Relaxed structures: NaLi2MoF6

A uniaxial stress strained NaLi2MoF6 along [0001]. Positive strain is tensile. Indices refer to the conventional cell of the ordered crystal (R-3). The atoms and the rest of the lattice relaxed, so that the only stress is the imposed one.

NaLi2MoF6 (R-3), spin-polarized, relaxed in LC-ωPBE:
{"group": "R-3", "cell": {"a": 5.328, "c": 14.964}, "sites": [["F", "18f", 0.0222, 0.7141, 0.9124], ["Li", "6c", 0, 0, 0.2047], ["Mo", "3a", 0, 0, 0], ["Na", "3b", 0, 0, 0.5]]}

NaLi2MoF6 (R-3), -3% uniaxial strain along [0001], spin-polarized, relaxed in HSE06:
{"group": "R-3", "cell": {"a": 5.373, "c": 14.465}, "sites": [["F", "18f", 0.0214, 0.6448, 0.58], ["Li", "6c", 0, 0, 0.2124], ["Mo", "3a", 0, 0, 0], ["Na", "3b", 0, 0, 0.5]]}

NaLi2MoF6 (R-3), -3% uniaxial strain along [0001], spin-polarized, relaxed in PBEsol:
{"group": "R-3", "cell": {"a": 5.359, "c": 14.401}, "sites": [["F", "18f", 0.021, 0.3091, 0.4119], ["Li", "6c", 0, 0, 0.2935], ["Mo", "3b", 0, 0, 0.5], ["Na", "3a", 0, 0, 0]]}

NaLi2MoF6 (R-3), -3% uniaxial strain along [0001], spin-polarized, relaxed in r2SCAN:
{"group": "R-3", "cell": {"a": 5.325, "c": 14.464}, "sites": [["F", "18f", 0.0202, 0.3115, 0.4116], ["Li", "6c", 0, 0, 0.2946], ["Mo", "3b", 0, 0, 0.5], ["Na", "3a", 0, 0, 0]]}

NaLi2MoF6 (R-3), -3% uniaxial strain along [0001], spin-polarized, relaxed in LC-ωPBE:
{"group": "R-3", "cell": {"a": 5.384, "c": 14.516}, "sites": [["F", "18f", 0.0212, 0.31, 0.4128], ["Li", "6c", 0, 0, 0.2914], ["Mo", "3b", 0, 0, 0.5], ["Na", "3a", 0, 0, 0]]}

NaLi2MoF6 (R-3), -1.5% uniaxial strain along [0001], spin-polarized, relaxed in HSE06:
{"group": "R-3", "cell": {"a": 5.345, "c": 14.689}, "sites": [["F", "18f", 0.0223, 0.3108, 0.413], ["Li", "6c", 0, 0, 0.2899], ["Mo", "3b", 0, 0, 0.5], ["Na", "3a", 0, 0, 0]]}

NaLi2MoF6 (R-3), -1.5% uniaxial strain along [0001], spin-polarized, relaxed in PBEsol:
{"group": "R-3", "cell": {"a": 5.33, "c": 14.624}, "sites": [["F", "18f", 0.0216, 0.3078, 0.4115], ["Li", "6c", 0, 0, 0.2958], ["Mo", "3b", 0, 0, 0.5], ["Na", "3a", 0, 0, 0]]}

NaLi2MoF6 (R-3), -1.5% uniaxial strain along [0001], spin-polarized, relaxed in r2SCAN:
{"group": "R-3", "cell": {"a": 5.295, "c": 14.688}, "sites": [["F", "18f", 0.0208, 0.7105, 0.9112], ["Li", "6c", 0, 0, 0.2032], ["Mo", "3a", 0, 0, 0], ["Na", "3b", 0, 0, 0.5]]}

NaLi2MoF6 (R-3), -1.5% uniaxial strain along [0001], spin-polarized, relaxed in LC-ωPBE:
{"group": "R-3", "cell": {"a": 5.355, "c": 14.74}, "sites": [["F", "18f", 0.0218, 0.7128, 0.9126], ["Li", "6c", 0, 0, 0.2064], ["Mo", "3a", 0, 0, 0], ["Na", "3b", 0, 0, 0.5]]}

NaLi2MoF6 (R-3), +1.5% uniaxial strain along [0001], spin-polarized, relaxed in HSE06:
{"group": "R-3", "cell": {"a": 5.293, "c": 15.136}, "sites": [["F", "18f", 0.0231, 0.7141, 0.9128], ["Li", "6c", 0, 0, 0.2075], ["Mo", "3a", 0, 0, 0], ["Na", "3b", 0, 0, 0.5]]}

NaLi2MoF6 (R-3), +1.5% uniaxial strain along [0001], spin-polarized, relaxed in PBEsol:
{"group": "R-3", "cell": {"a": 5.275, "c": 15.069}, "sites": [["F", "18f", 0.0228, 0.7169, 0.9112], ["Li", "6c", 0, 0, 0.2011], ["Mo", "3a", 0, 0, 0], ["Na", "3b", 0, 0, 0.5]]}

NaLi2MoF6 (R-3), +1.5% uniaxial strain along [0001], spin-polarized, relaxed in r2SCAN:
{"group": "R-3", "cell": {"a": 5.238, "c": 15.135}, "sites": [["F", "18f", 0.0219, 0.3085, 0.411], ["Li", "6c", 0, 0, 0.3001], ["Mo", "3b", 0, 0, 0.5], ["Na", "3a", 0, 0, 0]]}

NaLi2MoF6 (R-3), +1.5% uniaxial strain along [0001], spin-polarized, relaxed in LC-ωPBE:
{"group": "R-3", "cell": {"a": 5.303, "c": 15.189}, "sites": [["F", "18f", 0.0227, 0.7152, 0.9124], ["Li", "6c", 0, 0, 0.2036], ["Mo", "3a", 0, 0, 0], ["Na", "3b", 0, 0, 0.5]]}

NaLi2MoF6 (R-3), +3% uniaxial strain along [0001], spin-polarized, relaxed in HSE06 (doubtful: two programs disagree under PBEsol):
{"group": "R-3", "cell": {"a": 5.272, "c": 15.36}, "sites": [["F", "18f", 0.0232, 0.3086, 0.4131], ["Li", "6c", 0, 0, 0.2924], ["Mo", "3b", 0, 0, 0.5], ["Na", "3a", 0, 0, 0]]}

NaLi2MoF6 (R-3), +3% uniaxial strain along [0001], spin-polarized, relaxed in PBEsol (doubtful: two programs disagree under PBEsol):
{"group": "R-3", "cell": {"a": 5.25, "c": 15.292}, "sites": [["F", "18f", 0.0234, 0.3052, 0.4113], ["Li", "6c", 0, 0, 0.2998], ["Mo", "3b", 0, 0, 0.5], ["Na", "3a", 0, 0, 0]]}

NaLi2MoF6 (R-3), +3% uniaxial strain along [0001], spin-polarized, relaxed in r2SCAN (doubtful: two programs disagree under PBEsol):
{"group": "R-3", "cell": {"a": 5.212, "c": 15.359}, "sites": [["F", "18f", 0.0223, 0.7143, 0.911], ["Li", "6c", 0, 0, 0.199], ["Mo", "3a", 0, 0, 0], ["Na", "3b", 0, 0, 0.5]]}

NaLi2MoF6 (R-3), +3% uniaxial strain along [0001], spin-polarized, relaxed in LC-ωPBE:
{"group": "R-3", "cell": {"a": 5.279, "c": 15.414}, "sites": [["F", "18f", 0.023, 0.7159, 0.9126], ["Li", "6c", 0, 0, 0.2032], ["Mo", "3a", 0, 0, 0], ["Na", "3b", 0, 0, 0.5]]}

NaLi2MoF6 (R-3), +3% uniaxial strain along [0001], other dimensions held, spin-polarized, relaxed in HSE06 (doubtful: two programs disagree under PBEsol):
{"group": "R-3", "cell": {"a": 5.318, "c": 15.36}, "sites": [["F", "18f", 0.0233, 0.3086, 0.4139], ["Li", "6c", 0, 0, 0.2881], ["Mo", "3b", 0, 0, 0.5], ["Na", "3a", 0, 0, 0]]}

NaLi2MoF6 (R-3), +3% uniaxial strain along [0001], other dimensions held, spin-polarized, relaxed in PBEsol (doubtful: two programs disagree under PBEsol):
{"group": "R-3", "cell": {"a": 5.302, "c": 15.292}, "sites": [["F", "18f", 0.0238, 0.3041, 0.4116], ["Li", "6c", 0, 0, 0.2978], ["Mo", "3b", 0, 0, 0.5], ["Na", "3a", 0, 0, 0]]}

NaLi2MoF6 (R-3), +3% uniaxial strain along [0001], other dimensions held, spin-polarized, relaxed in r2SCAN (doubtful: two programs disagree under PBEsol):
{"group": "R-3", "cell": {"a": 5.266, "c": 15.359}, "sites": [["F", "18f", 0.0227, 0.3068, 0.4113], ["Li", "6c", 0, 0, 0.299], ["Mo", "3b", 0, 0, 0.5], ["Na", "3a", 0, 0, 0]]}

NaLi2MoF6 (R-3), +3% uniaxial strain along [0001], other dimensions held, spin-polarized, relaxed in LC-ωPBE:
{"group": "R-3", "cell": {"a": 5.328, "c": 15.414}, "sites": [["F", "18f", 0.0234, 0.3066, 0.4132], ["Li", "6c", 0, 0, 0.2939], ["Mo", "3b", 0, 0, 0.5], ["Na", "3a", 0, 0, 0]]}
